Tetragonal InSbSe2 from first principles

InSbSe2 was modelled from InSbTe2 (P4mm) by replacing Te by Se.

How was it computed?
Structure relaxed by r2SCAN in our DFT code. Also run on that structure: RPA@r2SCAN (VASP). Relaxed separately: the hybrid HSE06 (VASP) and PBEsol (our DFT code).

Computing times, on virtual CPUs of a shared Intel Xeon server
Method | k-points | One run
r2SCAN (our DFT code) | 6×6×4 | 44 s on 1 CPU
r2SCAN (GPAW) | 6×6×4 | not given
PBEsol (our DFT code) | 6×6×4 | 21 s on 1 CPU
MS2 (GPAW) | 6×6×4 | not given
HSE06 (VASP) | 4×4×3 | not given
RPA@r2SCAN (VASP) | n/a | not given
One run is the wall time to compute the 4-atom cell from scratch, at fixed geometry with those k-points, plus any analysis of its bands, orbitals and charges, which differs between methods. Semilocal runs correct the energies, forces and stresses of HSE06 (VASP) for a coarse k-mesh, and a single run's time leaves them out. The RPA's time for a cell covers about twenty starts of its program, on the primitive cell and several k-meshes, which count as one run.

A machine-learned potential finds that this structure, once disturbed, distorts and gains at least 7 meV per atom. The RPA's numerical error is about 5 meV per atom in a crystal with a clear gap and 15 in one without, or at times three times that, so it doesn't resolve smaller differences.

Where are the atoms?
The crystal is tetragonal, P4/mmm (No. 123), with a = 4.189 Å, c = 5.909 Å. Its sites are In 1b (0, 0, 1/2); Sb 1c (1/2, 1/2, 0); Se 1a (0, 0, 0), 1d (1/2, 1/2, 1/2). In has 6 Se at 2.95 to 2.96 Å; Sb has 6 Se at 2.95 to 2.96 Å.

What does the calculation predict?
Method | Formation energy (eV/atom) | Volume per atom (Å³) | Highest TO phonon at Γ (cm⁻¹)
r2SCAN | −0.291 | 25.93 | n/a
HSE06 | −0.233 | 25.64 | n/a
PBEsol | −0.277 | 25.18 | 132
RPA@r2SCAN | −0.257 | n/a | n/a

It has no band gap in r2SCAN. It has none in HSE06 either. GAM in the program VASP disagrees on the volume per atom, giving 28.81 Å³. The hybrid LC-ωPBE in our DFT code has no result, as its electronic state failed the program's own checks. The hybrid LC-ωPBE in the program VASP has no result, as it failed a test of convergence.

What is known of its stability?
At 0 K, r2SCAN finds almost no stiffness against one strain.